Relaxed structures: Sn5Ge2Si3

The amount of Tl in Sn5Ge2Si3 was varied, by putting it in place of one Sn atom (site 2 of 5) in cells of 30 and 10 atoms. In each cell the atoms and the lattice relaxed.

Sn5Ge2Si3 (R3m), relaxed in PBEsol (VASP):
{"group": "R3m", "cell": {"a": 4.243, "c": 52.837}, "sites": [["Ge", "3a", 0, 0, 0.0946], ["Ge", "3a", 0, 0, 0.3487], ["Si", "3a", 0, 0, 0.303], ["Si", "3a", 0, 0, 0.6945], ["Si", "3a", 0, 0, 0.9584], ["Sn", "3a", 0, 0, 0.1442], ["Sn", "3a", 0, 0, 0.5005], ["Sn", "3a", 0, 0, 0.5531], ["Sn", "3a", 0, 0, 0.7437], ["Sn", "3a", 0, 0, 0.9093]]}

Tl substituting for Sn (site 2 of 5) in Sn5Ge2Si3 (R3m), 6.67% Tl, relaxed in PBEsol (VASP):
30
Lattice="-6.3257 -3.658 0.0009 -6.3206 3.6492 0.0018 2.1112 -1.2189 -17.8148" pbc="T T T"
Ge -8.429 -2.427 -16.986
Ge -4.228 -2.449 -16.987
Ge -6.306 1.204 -16.985
Si -8.426 0.001 -16.3
Si -4.202 -0.011 -16.309
Si -0.004 -0.008 -16.302
Sn -8.426 -0.001 -13.698
Sn -4.204 -0.01 -13.711
Sn -0.002 -0.006 -13.7
Ge -6.315 -1.224 -12.767
Ge -4.207 2.426 -12.767
Ge -2.105 -1.222 -12.745
Sn -6.291 -1.209 -10.145
Sn -2.134 -1.205 -10.126
Sn -4.208 2.397 -10.145
Sn -4.215 -2.479 -8.892
Sn -8.397 -2.423 -8.891
Sn -6.34 1.224 -8.895
Sn -4.223 -2.358 -6.115
Sn -6.254 1.174 -6.118
Sn -2.18 1.182 -6.115
Sn -8.431 -0.002 -4.89
Sn -0.003 -0.001 -4.892
Tl -4.216 -0.003 -4.657
Si -8.432 -0.004 -2.264
Si -0.003 0 -2.265
Si -4.217 -0.002 -2.109
Si -10.539 -1.213 -1.589
Si -6.334 -1.228 -1.59
Si -2.1 -1.224 -1.589

Tl substituting for Sn (site 2 of 5) in Sn5Ge2Si3 (R3m), 20% Tl, relaxed in PBEsol (VASP):
10
Lattice="-3.879 0 0 1.9395 -3.3593 0 1.9395 1.1198 20.5177" pbc="T T T"
Ge -1.939 -1.12 0.927
Si 0 -2.24 1.745
Sn 0 -2.24 4.33
Ge 0 0 5.585
Sn 0 0 8.239
Sn 1.939 -1.12 10.262
Sn 1.939 -1.12 13.443
Tl 0 -2.24 15.619
Si 0 -2.24 18.281
Si 0 0 19.027
